Relaxed structures: Ga3AlP2As2

In Ga3AlP2As2, every As atom was replaced by N, Sb or Bi. Each began in the structure of Ga3AlP2As2, and the atoms and the lattice relaxed within its symmetry.

Ga3AlP2As2 (Amm2), relaxed in r2SCAN:
{"group": "Amm2", "cell": {"a": 3.936, "b": 7.866, "c": 11.123}, "sites": [["Al", "2b", 0.5, 0, 0.4951], ["As", "4e", 0.5, 0.2493, 0.625], ["Ga", "2b", 0.5, 0, 0.9963], ["Ga", "4d", 0, 0.2499, 0.7542], ["P", "2a", 0, 0, 0.375], ["P", "2a", 0, 0, 0.8753]]}

Ga3AlP2As2 (Amm2), relaxed in PBEsol:
{"group": "Amm2", "cell": {"a": 3.93, "b": 7.852, "c": 11.101}, "sites": [["Al", "2b", 0.5, 0, 0.4948], ["As", "4e", 0.5, 0.2494, 0.6251], ["Ga", "2b", 0.5, 0, 0.9962], ["Ga", "4d", 0, 0.2497, 0.7544], ["P", "2a", 0, 0, 0.3747], ["P", "2a", 0, 0, 0.8754]]}

Ga3AlP2N2 (Amm2), relaxed in PBEsol:
{"group": "Amm2", "cell": {"a": 3.525, "b": 7.013, "c": 9.861}, "sites": [["Al", "2b", 0.5, 0, 0.5269], ["Ga", "2b", 0.5, 0, 0.022], ["Ga", "4d", 0, 0.2496, 0.228], ["N", "4e", 0.5, 0.245, 0.6221], ["P", "2a", 0, 0, 0.3755], ["P", "2a", 0, 0, 0.8755]]}

Ga3AlP2Sb2 (Amm2), relaxed in r2SCAN:
{"group": "Amm2", "cell": {"a": 4.099, "b": 8.189, "c": 11.631}, "sites": [["Al", "2b", 0.5, 0, 0.4844], ["Ga", "2b", 0.5, 0, 0.9885], ["Ga", "4d", 0, 0.2491, 0.7629], ["P", "2a", 0, 0, 0.3745], ["P", "2a", 0, 0, 0.8761], ["Sb", "4e", 0.5, 0.2486, 0.6253]]}

Ga3AlP2Sb2 (Amm2), relaxed in PBEsol:
{"group": "Amm2", "cell": {"a": 4.088, "b": 8.161, "c": 11.591}, "sites": [["Al", "2b", 0.5, 0, 0.484], ["Ga", "2b", 0.5, 0, 0.9884], ["Ga", "4d", 0, 0.2489, 0.7632], ["P", "2a", 0, 0, 0.3741], ["P", "2a", 0, 0, 0.8763], ["Sb", "4e", 0.5, 0.2485, 0.6254]]}

Ga3AlP2Bi2 (Amm2), relaxed in r2SCAN:
{"group": "Amm2", "cell": {"a": 4.158, "b": 8.298, "c": 11.893}, "sites": [["Al", "2b", 0.5, 0, 0.4805], ["Bi", "4e", 0.5, 0.2478, 0.6253], ["Ga", "2b", 0.5, 0, 0.9851], ["Ga", "4d", 0, 0.2488, 0.7664], ["P", "2a", 0, 0, 0.3746], ["P", "2a", 0, 0, 0.8764]]}

Ga3AlP2Bi2 (Amm2), relaxed in PBEsol:
{"group": "Amm2", "cell": {"a": 4.142, "b": 8.281, "c": 11.863}, "sites": [["Al", "2b", 0.5, 0, 0.4797], ["Bi", "4e", 0.5, 0.2473, 0.6252], ["Ga", "2b", 0.5, 0, 0.9852], ["Ga", "4d", 0, 0.2483, 0.7671], ["P", "2a", 0, 0, 0.3738], ["P", "2a", 0, 0, 0.8767]]}

Ga3AlP2Sb2 (Amm2), held on the lattice of Ga3AlP2As2, relaxed in r2SCAN:
{"group": "Amm2", "cell": {"a": 3.936, "b": 7.866, "c": 11.123}, "sites": [["Al", "2b", 0.5, 0, 0.4823], ["Ga", "2b", 0.5, 0, 0.9882], ["Ga", "4d", 0, 0.2481, 0.7642], ["P", "2a", 0, 0, 0.3733], ["P", "2a", 0, 0, 0.8771], ["Sb", "4e", 0.5, 0.2475, 0.6253]]}

Ga3AlP2Sb2 (Amm2), held on the lattice of Ga3AlP2As2, relaxed in PBEsol:
{"group": "Amm2", "cell": {"a": 3.93, "b": 7.852, "c": 11.101}, "sites": [["Al", "2b", 0.5, 0, 0.4813], ["Ga", "2b", 0.5, 0, 0.9889], ["Ga", "4d", 0, 0.2473, 0.7644], ["P", "2a", 0, 0, 0.3723], ["P", "2a", 0, 0, 0.8779], ["Sb", "4e", 0.5, 0.2466, 0.6254]]}
